Computed properties of Ni2MoGe2Si4 (C222)

Ni2MoGe2Si4 was built from Ti2MoGe2Si4 (C222; itself made from Ti2MoSi6 by substitution) by replacing Ti by Ni.

Method
The geometry is from r2SCAN (VASP, 500 eV cutoff) under symmetry constraints. Values from PBEsol (GPAW) and the machine-learned potential PET-OMat-S follow a separate relaxation.

Computing times, on virtual CPUs of a shared Intel Xeon server
Method | k-points | One run
r2SCAN (VASP) | 8×8×5 | not given
r2SCAN (GPAW) | 8×8×5 | 2.9 min on 8 CPUs
PBEsol (GPAW) | 8×8×5 | 1.7 min on 4 CPUs
mBEEF (VASP) | 8×8×5 | not given
PET-OMat-S | n/a | under 1 s on 1 CPU
One run is the wall time to compute the 9-atom cell from scratch, at fixed geometry with those k-points, plus any analysis of its bands, orbitals and charges, which differs between methods.

A machine-learned potential finds that this structure, once disturbed, distorts and gains at least 147 meV per atom. The properties listed below are for a state with no moment on Ni. The density of states is a broadened average over interpolated bands, and can be 20% or more from the value at the Fermi level itself.

Structure
The crystal is orthorhombic (C222). Its primitive cell in fractional coordinates:
a, b, c = 4.589, 4.589, 6.672 Å; α, β, γ = 90°, 90°, 118.42°
Si 0.1794 0.3208 0.6647
Si 0.6792 0.8206 0.3353
Si 0.8206 0.6792 0.6647
Si 0.3208 0.1794 0.3353
Ni 0.5 0 0.6127
Ni 0 0.5 0.3873
Ge 0.1679 0.8321 0
Ge 0.8321 0.1679 0
Mo 0.5 0.5 0

Properties
Property | r2SCAN | PBEsol | PET-OMat-S
Formation energy (eV/atom) | 0.130 | −0.050 | 0.046
Volume per atom (Å³) | 13.73 | 13.57 | 14.20
Density of states at E_F (states/eV per atom) | 0.53 | 0.58 | n/a

It has no band gap in r2SCAN, and the states at the Fermi level are mainly Ni d and Mo d.

Stability
At 0 K, PET-OMat-S finds it unstable, with imaginary vibration at the zone centre (down to 67i cm⁻¹). In r2SCAN it is unstable against its elements.